Relaxed structures: In2GeSiO7

In In2GeSiO7, every In atom was replaced by Al, Sc, Ga or La. Each began in the structure of In2GeSiO7, and the atoms and the lattice relaxed within its symmetry.

Sc2GeSiO7 (Cm), held on the lattice of In2GeSiO7, relaxed in PBE:
{"group": "Cm", "cell": {"a": 6.719, "b": 8.858, "c": 4.888, "beta": 102.58}, "sites": [["Ge", "2a", 0.2298, 0, 0.4029], ["O", "2a", 0.0976, 0.5, 0.2942], ["O", "2a", 0.3977, 0, 0.741], ["O", "2a", 0.4894, 0.5, 0.4909], ["O", "4b", 0.2371, 0.1658, 0.1985], ["O", "4b", 0.2684, 0.3458, 0.7897], ["Sc", "4b", 0.4997, 0.1887, 0.9996], ["Si", "2a", 0.275, 0.5, 0.5955]]}
